Relaxed structures: MgCd2ZnS4

A uniaxial stress strained MgCd2ZnS4 along [1-100]. Positive strain is tensile. Indices refer to the conventional cell of the ordered crystal (P3m1). The atoms and the rest of the lattice relaxed, so that the only stress is the imposed one.

MgCd2ZnS4 (P3m1), -1% uniaxial strain along [1-100], relaxed in r2SCAN (VASP):
{"group": "Cm", "cell": {"a": 6.907, "b": 4.048, "c": 13.248, "beta": 90.04}, "sites": [["Cd", "2a", 0.1688, 0.5, 0.7529], ["Cd", "2a", 0.3347, 0, 0.4886], ["Mg", "2a", 0.3314, 0, 0.0106], ["S", "2a", 0.1707, 0.5, 0.5618], ["S", "2a", 0.333, 0, 0.8265], ["S", "2a", 0.3333, 0, 0.2967], ["S", "2a", 0.496, 0.5, 0.0684], ["Zn", "2a", 0.4987, 0.5, 0.2445]]}

MgCd2ZnS4 (P3m1), -1% uniaxial strain along [1-100], relaxed in PBEsol (VASP):
{"group": "Cm", "cell": {"a": 6.868, "b": 4.024, "c": 13.162, "beta": 90.03}, "sites": [["Cd", "2a", 0.1687, 0.5, 0.7522], ["Cd", "2a", 0.3345, 0, 0.489], ["Mg", "2a", 0.3314, 0, 0.0103], ["S", "2a", 0.1704, 0.5, 0.5614], ["S", "2a", 0.3329, 0, 0.825], ["S", "2a", 0.3337, 0, 0.2974], ["S", "2a", 0.496, 0.5, 0.0693], ["Zn", "2a", 0.4991, 0.5, 0.2455]]}

MgCd2ZnS4 (P3m1), +1% uniaxial strain along [1-100], relaxed in r2SCAN (VASP):
{"group": "Cm", "cell": {"a": 7.047, "b": 4.011, "c": 13.189, "beta": 90.03}, "sites": [["Cd", "2a", 0.1678, 0.5, 0.4894], ["Cd", "2a", 0.3355, 0, 0.7536], ["Mg", "2a", 0.165, 0.5, 0.0111], ["S", "2a", 0.1665, 0.5, 0.2963], ["S", "2a", 0.1665, 0.5, 0.826], ["S", "2a", 0.3369, 0, 0.5613], ["S", "2a", 0.4963, 0.5, 0.0677], ["Zn", "2a", 0.4987, 0.5, 0.2446]]}

MgCd2ZnS4 (P3m1), +1% uniaxial strain along [1-100], relaxed in PBEsol (VASP):
{"group": "Cm", "cell": {"a": 7.007, "b": 3.988, "c": 13.098, "beta": 90.03}, "sites": [["Cd", "2a", 0.1678, 0.5, 0.4898], ["Cd", "2a", 0.3351, 0, 0.7529], ["Mg", "2a", 0.165, 0.5, 0.0108], ["S", "2a", 0.1662, 0.5, 0.8245], ["S", "2a", 0.167, 0.5, 0.2969], ["S", "2a", 0.3368, 0, 0.561], ["S", "2a", 0.4963, 0.5, 0.0685], ["Zn", "2a", 0.4992, 0.5, 0.2457]]}

MgCd2ZnS4 (P3m1), +2% uniaxial strain along [1-100], relaxed in r2SCAN (VASP):
{"group": "Cm", "cell": {"a": 7.116, "b": 3.994, "c": 13.155, "beta": 90.06}, "sites": [["Cd", "2a", 0.1685, 0.5, 0.4898], ["Cd", "2a", 0.337, 0, 0.754], ["Mg", "2a", 0.1633, 0.5, 0.0114], ["S", "2a", 0.1659, 0.5, 0.8258], ["S", "2a", 0.1671, 0.5, 0.2961], ["S", "2a", 0.3399, 0, 0.5611], ["S", "2a", 0.4929, 0.5, 0.0673], ["Zn", "2a", 0.4987, 0.5, 0.2446]]}

MgCd2ZnS4 (P3m1), +2% uniaxial strain along [1-100], relaxed in PBEsol (VASP):
{"group": "Cm", "cell": {"a": 7.076, "b": 3.971, "c": 13.063, "beta": 90.05}, "sites": [["Cd", "2a", 0.1687, 0.5, 0.4902], ["Cd", "2a", 0.3369, 0, 0.7533], ["Mg", "2a", 0.1635, 0.5, 0.0111], ["S", "2a", 0.1659, 0.5, 0.8242], ["S", "2a", 0.1671, 0.5, 0.2967], ["S", "2a", 0.34, 0, 0.5607], ["S", "2a", 0.4929, 0.5, 0.0681], ["Zn", "2a", 0.4984, 0.5, 0.2457]]}

MgCd2ZnS4 (P3m1), +2% uniaxial strain along [1-100], other dimensions held, relaxed in r2SCAN (VASP):
{"group": "Cm", "cell": {"a": 7.116, "b": 4.028, "c": 13.222, "beta": 90.0}, "sites": [["Cd", "2a", 0.168, 0.5, 0.4899], ["Cd", "2a", 0.336, 0, 0.7539], ["Mg", "2a", 0.1644, 0.5, 0.0112], ["S", "2a", 0.1662, 0.5, 0.8256], ["S", "2a", 0.1667, 0.5, 0.2963], ["S", "2a", 0.3379, 0, 0.5611], ["S", "2a", 0.4951, 0.5, 0.0675], ["Zn", "2a", 0.4989, 0.5, 0.2445]]}

MgCd2ZnS4 (P3m1), +2% uniaxial strain along [1-100], other dimensions held, relaxed in PBEsol (VASP):
{"group": "Cm", "cell": {"a": 7.076, "b": 4.005, "c": 13.132, "beta": 90.0}, "sites": [["Cd", "2a", 0.1681, 0.5, 0.4903], ["Cd", "2a", 0.3359, 0, 0.7532], ["Mg", "2a", 0.1645, 0.5, 0.0109], ["S", "2a", 0.1661, 0.5, 0.824], ["S", "2a", 0.1668, 0.5, 0.2969], ["S", "2a", 0.3379, 0, 0.5607], ["S", "2a", 0.4951, 0.5, 0.0682], ["Zn", "2a", 0.4989, 0.5, 0.2456]]}
